Computed properties of Ta3ZrC2N2 (P-6m2)

This crystal was derived from Ta3NbC2N2 (P-6m2; itself made from TaN by substitution) by replacing Nb by Zr.

Method
We optimised the atoms and lattice with plane-wave r2SCAN in our DFT code, keeping the symmetry. For comparison we relaxed it with PBEsol (our DFT code).

Computing times, on virtual CPUs of a shared AMD EPYC server
Method | k-points | One run
r2SCAN (our DFT code) | 14×14×3 | 52 s on 1 CPU
PBEsol (our DFT code) | 14×14×3 | 26 s on 1 CPU
MN15-L (VASP) | 14×14×3 | not given
LAK (VASP) | 14×14×3 | not given
One run is the wall time to compute the 8-atom cell from scratch, at fixed geometry with those k-points, plus any analysis of its bands, orbitals and charges, which differs between methods.

The formation energy's elemental references include diamond-cubic C. The resistivity is only the part that phonons cause in a perfect, ordered crystal, by the Boltzmann equation with harmonic phonons and no thermal expansion. In tests, half of 74 compounds measured 1.1 to 2 times r2SCAN's value, or 1.2 to 2.1 times PBEsol's, in part from their defects. A quarter measured more, carbides often several times as much, and a few about a third less than was computed. Spin-orbit coupling is left out, and can matter with Ta: in tests with Ta, W, Re, Ir and Pt, leaving it out put the resistivity 4 to 36% low. With a mean free path under about 3 nm a real metal's resistivity begins to saturate. That is left out, and may be why PBEsol puts titanium's and vanadium's about 25% high. The mean over directions is the inverse of the mean conductivity, and is near a polycrystal's value.

Properties
Property | Method and value
Formation energy (eV/atom) | r2SCAN gives −0.782, PBEsol gives −0.758
Volume per atom (Å³) | r2SCAN gives 11.54, PBEsol gives 11.35
Resistivity from phonons at 300 K (mean over directions), in μΩ cm | PBEsol gives 65.2
Bulk modulus (GPa) | PBEsol gives 292

It has no band gap in r2SCAN, and the states at the Fermi level are mainly Ta d and Zr d.

Stability
At 0 K, r2SCAN finds an imaginary vibration in a supercell of 576 atoms, which may only come from too few k-points, though PBEsol finds no imaginary vibration in a supercell of 400 atoms.

Structure
The crystal is hexagonal (P-6m2). Its primitive cell in extended XYZ format, in Å:
8
Lattice="3.0342 0 0 -1.5171 2.6277 0 0 0 11.5753" pbc="T T T"
C 1.517 0.876 9.982
C 1.517 0.876 1.593
N 1.517 0.876 7.166
N 1.517 0.876 4.409
Zr 0 0 0
Ta 0 0 8.672
Ta 0 0 2.903
Ta 0 0 5.788